Relaxed structures: In2GaAl3Sb6

The amount of Te in In2GaAl3Sb6 was varied, by putting it in place of one Sb atom (site 3 of 6) in cells of 36, 24 and 12 atoms. In each cell the atoms and the lattice relaxed.

In2GaAl3Sb6 (Cm), relaxed in r2SCAN (VASP):
{"group": "Cm", "cell": {"a": 14.754, "b": 4.453, "c": 12.6, "beta": 115.21}, "sites": [["Al", "2a", 0.0015, 0, 0.9958], ["Al", "2a", 0.1661, 0.5, 0.3332], ["Al", "2a", 0.3338, 0, 0.6705], ["Ga", "2a", 0.1675, 0.5, 0.8333], ["In", "2a", 0.0005, 0, 0.5056], ["In", "2a", 0.3308, 0, 0.1618], ["Sb", "2a", 0.0034, 0.5, 0.874], ["Sb", "2a", 0.0037, 0.5, 0.3737], ["Sb", "2a", 0.1599, 0, 0.2087], ["Sb", "2a", 0.1732, 0, 0.7189], ["Sb", "2a", 0.3256, 0.5, 0.545], ["Sb", "2a", 0.3339, 0.5, 0.0293]]}

In2GaAl3Sb6 (Cm), relaxed in PBEsol (VASP):
{"group": "Cm", "cell": {"a": 14.693, "b": 4.439, "c": 12.547, "beta": 115.19}, "sites": [["Al", "2a", 0.0015, 0, 0.9957], ["Al", "2a", 0.1664, 0.5, 0.3332], ["Al", "2a", 0.3338, 0, 0.6706], ["Ga", "2a", 0.1673, 0.5, 0.8331], ["In", "2a", 0.0006, 0, 0.5057], ["In", "2a", 0.3309, 0, 0.1619], ["Sb", "2a", 0.0035, 0.5, 0.874], ["Sb", "2a", 0.0035, 0.5, 0.3738], ["Sb", "2a", 0.16, 0, 0.2086], ["Sb", "2a", 0.173, 0, 0.719], ["Sb", "2a", 0.3258, 0.5, 0.545], ["Sb", "2a", 0.3337, 0.5, 0.0294]]}

In2GaAl3Sb6 (Cm), relaxed in LDA (CP2K):
{"group": "Cm", "cell": {"a": 14.549, "b": 4.395, "c": 12.425, "beta": 115.19}, "sites": [["Al", "2a", 0.0015, 0, 0.9958], ["Al", "2a", 0.1664, 0.5, 0.3332], ["Al", "2a", 0.3339, 0, 0.6706], ["Ga", "2a", 0.1672, 0.5, 0.8331], ["In", "2a", 0.0005, 0, 0.5056], ["In", "2a", 0.3309, 0, 0.1619], ["Sb", "2a", 0.0033, 0.5, 0.8742], ["Sb", "2a", 0.0038, 0.5, 0.3737], ["Sb", "2a", 0.1598, 0, 0.2087], ["Sb", "2a", 0.1732, 0, 0.7189], ["Sb", "2a", 0.3257, 0.5, 0.5451], ["Sb", "2a", 0.3338, 0.5, 0.0293]]}

Te substituting for Sb (site 3 of 6) in In2GaAl3Sb6 (Cm), 5.56% Te, relaxed in r2SCAN (VASP):
36
Lattice="7.428 -6.6863 -0.0126 -7.428 -6.6863 0.0126 5.4051 0 -11.4387" pbc="T T T"
Al 5.363 -8.915 -11.383
Al 12.794 -6.686 -11.401
Al 5.363 -4.457 -11.383
Sb 4.665 -11.144 -10
Sb 4.676 -6.686 -9.998
Sb 4.665 -2.228 -10
Ga 9.438 -8.909 -9.535
Ga 2.018 -6.686 -9.531
Ga 9.438 -4.463 -9.535
Sb 1.279 -8.908 -8.238
Sb 8.735 -6.686 -8.227
Sb 1.279 -4.464 -8.238
Al 6.087 -11.14 -7.682
Al 6.11 -6.686 -7.693
Al 6.087 -2.232 -7.682
Sb 5.55 -8.903 -6.241
Sb -1.887 -6.686 -6.231
Sb 5.55 -4.47 -6.241
In 2.741 -9.003 -5.848
In 10.154 -6.686 -5.798
In 2.741 -4.369 -5.848
Sb 1.954 -11.152 -4.25
Te 1.952 -6.686 -4.265
Sb 1.954 -2.221 -4.25
Al -0.661 -11.139 -3.813
Al -0.702 -6.686 -3.805
Al -0.661 -2.234 -3.813
Sb -1.231 -8.916 -2.381
Sb 6.195 -6.686 -2.408
Sb -1.231 -4.456 -2.381
In -4.023 -8.899 -1.837
In -4.023 -4.474 -1.837
In 3.437 -6.686 -1.745
Sb 2.605 -8.945 -0.332
Sb -4.815 -6.686 -0.321
Sb 2.605 -4.428 -0.332

Te substituting for Sb (site 3 of 6) in In2GaAl3Sb6 (Cm), 5.56% Te, relaxed in PBEsol (VASP):
36
Lattice="7.3962 -6.6628 -0.0103 -7.3962 -6.6628 0.0103 5.3786 0 -11.3947" pbc="T T T"
Al 12.733 -6.663 -11.355
Al 5.337 -8.884 -11.337
Al 5.337 -4.442 -11.337
Sb 4.642 -11.106 -9.961
Sb 4.648 -6.663 -9.96
Sb 4.642 -2.22 -9.961
Ga 9.4 -8.877 -9.493
Ga 2.004 -6.663 -9.501
Ga 9.4 -4.448 -9.493
Sb 1.272 -8.876 -8.209
Sb 8.699 -6.663 -8.192
Sb 1.272 -4.45 -8.209
Al 6.055 -11.099 -7.651
Al 6.079 -6.663 -7.664
Al 6.055 -2.227 -7.651
Sb 5.519 -8.87 -6.216
Sb -1.88 -6.663 -6.21
Sb 5.519 -4.456 -6.216
In 2.723 -8.968 -5.824
In 10.113 -6.663 -5.773
In 2.723 -4.358 -5.824
Sb 1.947 -11.114 -4.234
Te 1.951 -6.663 -4.248
Sb 1.947 -2.212 -4.234
Al -0.664 -11.101 -3.799
Al -0.701 -6.663 -3.792
Al -0.664 -2.225 -3.799
Sb -1.224 -8.886 -2.371
Sb 6.163 -6.663 -2.395
Sb -1.224 -4.44 -2.371
In -4.002 -8.868 -1.835
In -4.002 -4.458 -1.835
In 3.418 -6.663 -1.738
Sb 2.599 -8.917 -0.328
Sb -4.793 -6.663 -0.328
Sb 2.599 -4.409 -0.328

Te substituting for Sb (site 3 of 6) in In2GaAl3Sb6 (Cm), 5.56% Te, relaxed in LDA (CP2K):
36
Lattice="7.3222 -6.597 -0.0107 -7.3222 -6.597 0.0107 5.3255 0 -11.2843" pbc="T T T"
Al 5.285 -8.796 -11.228
Al 12.608 -6.597 -11.246
Al 5.285 -4.398 -11.228
Sb 4.599 -10.996 -9.865
Sb 4.607 -6.597 -9.864
Sb 4.599 -2.198 -9.865
Ga 9.306 -8.79 -9.4
Ga 1.986 -6.597 -9.409
Ga 9.306 -4.404 -9.4
Sb 1.259 -8.788 -8.128
Sb 8.609 -6.597 -8.112
Sb 1.259 -4.406 -8.128
Al 5.996 -10.99 -7.577
Al 6.019 -6.597 -7.589
Al 5.996 -2.204 -7.577
Sb 5.469 -8.783 -6.157
Sb -1.86 -6.597 -6.151
Sb 5.469 -4.411 -6.157
In 2.697 -8.879 -5.766
In 2.697 -4.315 -5.766
In 10.011 -6.597 -5.717
Sb 1.924 -11.004 -4.193
Te 1.928 -6.597 -4.206
Sb 1.924 -2.19 -4.193
Al -0.658 -10.991 -3.762
Al -0.702 -6.597 -3.754
Al -0.658 -2.203 -3.762
Sb 6.105 -6.597 -2.373
Sb -1.21 -8.799 -2.348
Sb -1.21 -4.395 -2.348
In -3.963 -8.782 -1.817
In -3.963 -4.412 -1.817
In 3.384 -6.597 -1.723
Sb 2.571 -8.827 -0.325
Sb -4.747 -6.597 -0.324
Sb 2.571 -4.367 -0.325

Te substituting for Sb (site 3 of 6) in In2GaAl3Sb6 (Cm), 8.33% Te, relaxed in r2SCAN (VASP):
24
Lattice="7.3976 2.259 -0.0135 0.018 8.9758 -0.0441 2.0245 -2.2963 11.4741" pbc="T T T"
Al 7.344 2.254 0.042
Al 7.352 6.734 0.03
Sb 6.677 4.495 1.421
Sb 6.686 8.989 1.385
Ga 4.027 4.485 1.906
Ga 4.042 8.983 1.865
Sb 3.306 2.243 3.192
Sb 3.315 6.749 3.156
Al 0.691 6.705 3.725
Al 0.679 2.227 3.765
Sb 7.56 2.231 5.195
Sb 7.547 6.737 5.175
In 4.75 2.303 5.595
In 4.743 6.61 5.562
Te 3.992 -0.022 7.182
Sb 3.975 4.467 7.198
Al 8.723 2.222 7.636
Al 8.746 6.697 7.6
Sb 8.215 4.465 9.049
Sb 8.224 8.949 9.01
In 5.436 4.432 9.6
In 5.448 -0.04 9.722
Sb 4.634 2.228 11.133
Sb 4.647 6.67 11.095

Te substituting for Sb (site 3 of 6) in In2GaAl3Sb6 (Cm), 8.33% Te, relaxed in PBEsol (VASP):
24
Lattice="7.3665 2.2539 -0.0132 0.0214 8.9443 -0.046 2.016 -2.2902 11.4285" pbc="T T T"
Al 7.311 2.248 0.043
Al 7.322 6.712 0.033
Sb 6.651 4.48 1.416
Sb 6.658 8.961 1.377
Ga 4.017 4.467 1.899
Ga 4.028 8.952 1.852
Sb 3.305 6.726 3.138
Sb 3.295 2.234 3.179
Al 0.688 6.679 3.707
Al 0.675 2.218 3.753
Sb 7.527 2.224 5.174
Sb 7.513 6.716 5.153
In 4.722 6.589 5.54
In 4.731 2.294 5.577
Te 3.983 -0.022 7.151
Sb 3.961 4.452 7.171
Al 8.686 2.214 7.606
Al 8.705 6.673 7.569
Sb 8.185 4.45 9.015
Sb 8.192 8.919 8.973
In 5.42 4.416 9.56
In 5.424 -0.036 9.677
Sb 4.632 6.648 11.043
Sb 4.619 2.223 11.09

Te substituting for Sb (site 3 of 6) in In2GaAl3Sb6 (Cm), 8.33% Te, relaxed in LDA (CP2K):
24
Lattice="7.2941 2.2302 -0.0118 0.0187 8.8583 -0.0423 1.9978 -2.2646 11.3115" pbc="T T T"
Al 7.239 2.225 0.043
Al 7.251 6.646 0.034
Sb 6.587 4.436 1.403
Sb 6.594 8.872 1.366
Ga 3.988 8.866 1.839
Ga 3.976 4.426 1.884
Sb 3.262 2.213 3.147
Sb 3.269 6.66 3.111
Al 0.672 2.198 3.713
Al 0.682 6.617 3.672
Sb 7.456 2.202 5.12
Sb 7.44 6.649 5.101
In 4.685 2.275 5.521
In 4.674 6.527 5.488
Te 3.943 -0.02 7.079
Sb 3.917 4.41 7.099
Al 8.596 2.194 7.531
Al 8.62 6.611 7.494
Sb 8.106 4.409 8.924
Sb 8.11 8.833 8.885
In 5.366 4.377 9.464
In 5.37 -0.034 9.581
Sb 4.583 6.585 10.936
Sb 4.573 2.204 10.979

Te substituting for Sb (site 3 of 6) in In2GaAl3Sb6 (Cm), 16.7% Te, relaxed in r2SCAN (VASP):
12
Lattice="0 -4.47 0 -7.4914 2.235 0.0636 -1.9619 2.235 -11.429" pbc="T T T"
Al -2.024 2.235 -11.375
Sb -2.734 0 -10.004
Ga -5.392 0 -9.473
Sb -6.153 2.235 -8.213
Al -8.765 2.235 -7.649
Sb -1.792 -2.235 -6.269
In -4.64 -2.235 -5.83
Te -5.537 0 -4.153
Al -0.684 -2.235 -3.818
Sb -1.232 0 -2.404
In -3.995 0 -1.678
Sb -4.899 -2.235 -0.265

Te substituting for Sb (site 3 of 6) in In2GaAl3Sb6 (Cm), 16.7% Te, relaxed in PBEsol (VASP):
12
Lattice="0 -4.4924 0 -7.4037 2.2462 0.0058 -2.0267 2.2462 -11.3854" pbc="T T T"
Al -2.085 2.246 -11.318
Sb -2.77 0 -9.971
Ga -5.405 0 -9.458
Sb -6.154 2.246 -8.235
Al -8.761 2.246 -7.659
Sb -1.846 -2.246 -6.232
In -4.671 2.246 -5.858
Te -5.464 0 -4.198
Al -0.712 -2.246 -3.795
Sb -1.198 0 -2.393
In -3.952 0 -1.711
Sb -4.816 -2.246 -0.304

Te substituting for Sb (site 3 of 6) in In2GaAl3Sb6 (Cm), 16.7% Te, relaxed in LDA (CP2K):
12
Lattice="0 -4.4349 0 -7.3445 2.2175 0.033 -1.9685 2.2175 -11.2524" pbc="T T T"
Al -2.028 2.217 -11.187
Sb -2.715 0 -9.853
Ga -5.327 0 -9.335
Sb -6.075 2.217 -8.115
Al -8.651 2.217 -7.546
Sb -1.8 -2.217 -6.165
In -4.595 2.217 -5.767
Te -5.417 0 -4.127
Al -0.695 -2.217 -3.751
Sb -1.187 0 -2.367
In -3.911 0 -1.673
Sb -4.789 -2.217 -0.286
